SrScAuSe3 (P21/m)

SrScAuSe3 was built from BaScAuTe3 (P21/m) by replacing Te by Se, then replacing Ba by Sr.

Method
r2SCAN: meta-GGA DFT (VASP), gave the structure
HSE06: hybrid DFT (VASP), at the r2SCAN geometry
PBEsol: plane-wave DFT (VASP), relaxed for itself
PET-OMAD-S: machine-learned potential, relaxed for itself

Computing times, on virtual CPUs of a shared Intel Xeon server
Method | k-points | One run
r2SCAN (VASP) | 4×8×4 | not given
r2SCAN (GPAW) | 4×8×4 | 14 min on 8 CPUs
PBEsol (VASP) | 4×8×4 | not given
MS1 (VASP) | 4×8×4 | not given
HSE06 (VASP) | 2×4×2 | not given
PET-OMAD-S | n/a | under 1 s on 1 CPU
One run is the wall time to compute the 12-atom cell from scratch, at fixed geometry with those k-points, plus any analysis of its bands, orbitals and charges, which differs between methods.

Structure
The crystal is monoclinic (P21/m). Its primitive cell in POSCAR format:
SrScAuSe3
1.0
8.0402 0 0.0448
0 4.0371 0
-2.5972 0 8.9584
Sc Se Sr Au
2 6 2 2
Direct
0.6787 0.75 0.1657
0.3213 0.25 0.8343
0.0945 0.75 0.8597
0.9055 0.25 0.1403
0.5618 0.75 0.862
0.4382 0.25 0.138
0.6991 0.75 0.4644
0.3009 0.25 0.5356
0.2154 0.75 0.2566
0.7846 0.25 0.7434
0.1138 0.75 0.5829
0.8862 0.25 0.4171

Stability
At 0 K, PET-OMAD-S finds no imaginary vibration in a supercell of 24 atoms.

Properties
Method | Band gap (eV) | Formation energy (eV/atom) | Volume per atom (Å³) | Bulk modulus (GPa)
r2SCAN | 0.06 | −1.587 | 24.27 | n/a
HSE06 | 0.58 | n/a | n/a | n/a
PBEsol | 0.00 | −1.397 | 23.21 | n/a
PET-OMAD-S | n/a | −1.401 | 23.25 | 49

The r2SCAN gap is so narrow that the bands may be crossed or inverted.